Relaxed structures: CdZn3O4

In CdZn3O4, every Cd atom was replaced by Mg, Ge or Sn. Each began in the structure of CdZn3O4, and the atoms and the lattice relaxed within its symmetry.

MgZn3O4 (P4/mmm), relaxed in PBEsol:
{"group": "P4/mmm", "cell": {"a": 3.01, "c": 8.498}, "sites": [["Mg", "1a", 0, 0, 0], ["O", "1c", 0.5, 0.5, 0], ["O", "1d", 0.5, 0.5, 0.5], ["O", "2g", 0, 0, 0.2485], ["Zn", "1b", 0, 0, 0.5], ["Zn", "2h", 0.5, 0.5, 0.2503]]}

GeZn3O4 (P4/mmm), held on the lattice of CdZn3O4, relaxed in PBEsol:
{"group": "P4/mmm", "cell": {"a": 3.128, "c": 8.696}, "sites": [["Ge", "1a", 0, 0, 0], ["O", "1c", 0.5, 0.5, 0], ["O", "1d", 0.5, 0.5, 0.5], ["O", "2g", 0, 0, 0.2642], ["Zn", "1b", 0, 0, 0.5], ["Zn", "2h", 0.5, 0.5, 0.2629]]}
